Relaxed structures: GaSe

One point defect at a time was put into strained GaSe: Ga vacancy (site 1 of 2); Se interstitial. The perfect cell has 64 atoms. Its lattice was held, and the atoms relaxed.

A neutral Ga vacancy (site 1 of 2) in GaSe (R3m), under +2% of biaxial strain in the (0001) plane, 64-atom cell, relaxed in PBE+D3(BJ):
{"group": "R3m", "cell": {"a": 15.421, "c": 23.487}, "sites": [["Ga", "3a", 0, 0, 0.9995], ["Ga", "9b", 0.0834, 0.1667, 0.7192], ["Ga", "9b", 0.0837, 0.1674, 0.6144], ["Ga", "9b", 0.1671, 0.3341, 0.2801], ["Ga", "9b", 0.1674, 0.3349, 0.385], ["Ga", "9b", 0.1684, 0.0842, 0.2795], ["Ga", "9b", 0.1687, 0.0844, 0.3843], ["Ga", "18c", 0.0002, 0.2499, 0.9474], ["Ga", "18c", 0.0834, 0.4165, 0.7181], ["Se", "3a", 0, 0, 0.5666], ["Se", "3a", 0, 0, 0.7673], ["Se", "9b", 0.0003, 0.5002, 0.5642], ["Se", "9b", 0.0833, 0.1666, 0.4317], ["Se", "9b", 0.0835, 0.167, 0.2321], ["Se", "9b", 0.1504, 0.0752, 0.9143], ["Se", "9b", 0.1508, 0.0754, 0.0847], ["Se", "9b", 0.1667, 0.3334, 0.1005], ["Se", "18c", 0.0002, 0.2498, 0.7674], ["Se", "18c", 0.0008, 0.25, 0.5653]]}

A neutral Se interstitial in GaSe (R3m), under +2% of biaxial strain in the (0001) plane, 64-atom cell, relaxed in PBE+D3(BJ):
65
Lattice="0 -8.9033 7.8291 7.7105 4.4517 7.8291 -7.7105 4.4517 7.8291" pbc="T T T"
Ga 0 -0.024 2.253
Se 0 0.001 5.492
Ga 0 -2.249 6.614
Ga -1.952 1.123 6.603
Ga 1.952 1.123 6.603
Se 0 -8.102 7.892
Ga -3.84 -2.239 9.011
Ga 3.84 -2.239 9.011
Ga -1.928 1.114 9.046
Ga 1.928 1.114 9.046
Ga -5.792 1.158 9.024
Ga 5.792 1.158 9.024
Ga -3.963 4.416 9.037
Ga 0 4.44 9.014
Ga 3.963 4.416 9.037
Ga -1.792 -5.605 9.057
Ga 1.792 -5.605 9.057
Ga 0 -2.213 9.061
Se -3.875 -0.011 10.136
Se 3.875 -0.011 10.136
Se -1.947 3.355 10.136
Se 1.947 3.355 10.136
Se -1.934 -3.323 10.171
Se 1.934 -3.323 10.171
Se 0 0.017 10.187
Se -5.619 3.197 10.473
Se 5.619 3.197 10.473
Se 0 -6.435 10.634
Se 0 -2.246 13.24
Se -1.945 1.092 13.239
Se 1.945 1.092 13.239
Se -1.969 -5.553 13.322
Se 1.969 -5.553 13.322
Se -3.917 -2.248 13.325
Se 3.917 -2.248 13.325
Se -5.8 1.096 13.299
Se 5.8 1.096 13.299
Se -3.842 4.447 13.302
Se 0 4.436 13.287
Se 3.842 4.447 13.302
Ga -3.963 -4.487 14.412
Ga 0 -4.451 14.405
Ga 3.963 -4.487 14.412
Ga -5.914 -1.172 14.405
Ga 5.914 -1.172 14.405
Ga -1.937 -1.136 14.375
Ga 1.937 -1.136 14.375
Ga -3.863 2.199 14.401
Ga 0 2.18 14.369
Ga 3.863 2.199 14.401
Ga -1.914 5.597 14.391
Ga 1.914 5.597 14.391
Ga -1.943 -1.135 16.815
Ga 1.943 -1.135 16.815
Ga 0 2.192 16.811
Se -3.907 -2.238 17.916
Se 3.907 -2.238 17.916
Se 0 4.442 17.918
Se 0 -2.23 17.957
Se -1.931 1.091 17.953
Se 1.931 1.091 17.953
Se 0 2.377 20.702
Se -2.054 -1.233 20.82
Se 2.054 -1.233 20.82
Ga 0 -0.053 21.397
